Crystal record: Ta2Ni2Au (P4/mbm)

Ta2Ni2Au was built from Ti2Ni2Au (P4/mbm) by replacing Ti by Ta.

How was it computed?
We optimised the atoms and lattice with plane-wave PBEsol in our DFT code, keeping the symmetry. We then ran the hybrid HSE06 (our DFT code) and r2SCAN (VASP) on the result. For comparison we relaxed it with the machine-learned potential SevenNet-l3i5.

Computing times, on virtual CPUs of a shared Intel Xeon server
Method | k-points | One run
PBEsol (our DFT code) | 5×5×11 | 55 s on 1 CPU
OFR2 (VASP) | 5×5×11 | not given
r2SCAN (VASP) | 5×5×11 | not given
HISS (our DFT code) | 5×5×10 | 66 s on 8 CPUs
HSE06 (our DFT code) | 5×5×10 | 66 s on 8 CPUs
SevenNet-l3i5 | n/a | under 1 s on 1 CPU
One run is the wall time to compute the 10-atom cell from scratch, at fixed geometry with those k-points, plus any analysis of its bands, orbitals and charges, which differs between methods.

A machine-learned potential finds that this structure, once disturbed, distorts and gains at least 44 meV per atom. The properties listed below are for a state with no moment on Ni. HSE06 tends to make a metal's bands too wide and its moments too large, so a GGA is often nearer to measurement. The density of states is a broadened average over interpolated bands, and can be 20% or more from the value at the Fermi level itself.

What does the calculation predict?
Property | Method and value
Formation energy (eV/atom) | PBEsol gives −0.229, SevenNet-l3i5 gives −0.321
Volume per atom (Å³) | PBEsol gives 14.49, SevenNet-l3i5 gives 14.98
Bulk modulus (GPa) | SevenNet-l3i5 gives 210
Density of states at E_F (states/eV per atom) | PBEsol gives 0.92, HSE06 gives 0.63, r2SCAN gives 0.84

It has no band gap in PBEsol, and the states at the Fermi level are mainly Ta d and Ni d. It has none in HISS or HSE06 either.

What is known of its stability?
At 0 K, SevenNet-l3i5 finds it unstable, with imaginary vibration in a supercell of 20 atoms (down to 35i cm⁻¹).

Where are the atoms?
data_Ta2Ni2Au
_symmetry_space_group_name_H-M 'P4/mbm'
_symmetry_Int_Tables_number 127
_cell_length_a 6.719
_cell_length_b 6.719
_cell_length_c 3.21
_cell_angle_alpha 90
_cell_angle_beta 90
_cell_angle_gamma 90
loop_
_atom_site_label
_atom_site_fract_x
_atom_site_fract_y
_atom_site_fract_z
Ta1 0.3298 0.1702 0
Ni1 0.1263 0.3737 0.5
Au1 0 0 0.5